Relaxed structures: K3Na2Cl5

Films of K3Na2Cl5 with (010) faces were cut to different thicknesses. Each has the bulk's composition, and bare surfaces. The in-plane lattice was held at the bulk's, and all atoms relaxed.

The (010) surface of K3Na2Cl5 (Immm), 6.1 Å film, relaxed in PBEsol (Quantum ESPRESSO):
20
Lattice="21.2942 0 0 0 4.1757 0 0 0 16.0263" pbc="T T F"
Cl 0 0 6.205
K 2.267 2.088 6.266
K 19.027 2.088 6.266
Cl 4.528 0 6.462
Cl 16.766 0 6.462
Cl 8.367 0 6.701
Cl 12.927 0 6.701
K 10.647 2.088 6.727
Na 6.427 2.088 6.817
Na 14.867 2.088 6.817
Na 4.22 0 9.21
Na 17.074 0 9.21
K 0 0 9.3
Cl 2.28 2.088 9.325
Cl 19.014 2.088 9.325
Cl 6.119 2.088 9.565
Cl 15.175 2.088 9.565
K 8.38 0 9.76
K 12.914 0 9.76
Cl 10.647 2.088 9.821

The (010) surface of K3Na2Cl5 (Immm), 9.1 Å film, relaxed in PBEsol (Quantum ESPRESSO):
30
Lattice="21.2942 0 0 0 4.1757 0 0 0 19.0526" pbc="T T F"
Cl 0 0 6.412
K 10.647 2.088 6.42
Cl 8.344 0 6.458
Cl 12.951 0 6.458
K 2.259 2.088 6.47
K 19.036 2.088 6.47
Cl 4.497 0 6.649
Cl 16.797 0 6.649
Na 6.393 2.088 6.748
Na 14.902 2.088 6.748
K 0 0 9.526
Na 4.29 0 9.526
K 8.432 0 9.526
K 12.863 0 9.526
Na 17.005 0 9.526
Cl 2.303 2.088 9.526
Cl 6.212 2.088 9.526
Cl 10.647 2.088 9.526
Cl 15.082 2.088 9.526
Cl 18.991 2.088 9.526
Na 6.393 2.088 12.304
Na 14.902 2.088 12.304
Cl 4.497 0 12.403
Cl 16.797 0 12.403
Cl 0 0 12.641
Cl 8.344 0 12.594
Cl 12.951 0 12.594
K 2.259 2.088 12.582
K 10.647 2.088 12.633
K 19.036 2.088 12.582

The (010) surface of K3Na2Cl5 (Immm), 12.1 Å film, relaxed in PBEsol (Quantum ESPRESSO):
40
Lattice="21.2942 0 0 0 4.1757 0 0 0 22.0789" pbc="T T F"
Cl 0 0 6.287
K 2.278 2.088 6.377
K 19.016 2.088 6.377
Cl 8.346 0 6.54
Cl 12.948 0 6.54
K 10.647 2.088 6.499
Cl 4.517 0 6.65
Cl 16.777 0 6.65
Na 6.404 2.088 6.833
Na 14.89 2.088 6.833
K 0 0 9.385
Cl 2.304 2.088 9.424
Cl 18.99 2.088 9.424
Na 4.296 0 9.502
Na 16.998 0 9.502
K 8.416 0 9.601
K 12.879 0 9.601
Cl 6.196 2.088 9.632
Cl 10.647 2.088 9.588
Cl 15.098 2.088 9.632
Cl 4.451 0 12.447
Cl 16.843 0 12.447
Cl 0 0 12.491
K 2.231 2.088 12.477
K 19.063 2.088 12.477
Na 6.351 2.088 12.577
Na 14.944 2.088 12.577
Cl 8.343 0 12.655
Cl 12.951 0 12.655
K 10.647 2.088 12.694
Na 4.243 0 15.246
Na 17.051 0 15.246
Cl 6.13 2.088 15.429
Cl 15.164 2.088 15.429
Cl 2.301 2.088 15.539
Cl 18.993 2.088 15.539
K 0 0 15.579
K 8.369 0 15.702
K 12.926 0 15.702
Cl 10.647 2.088 15.792
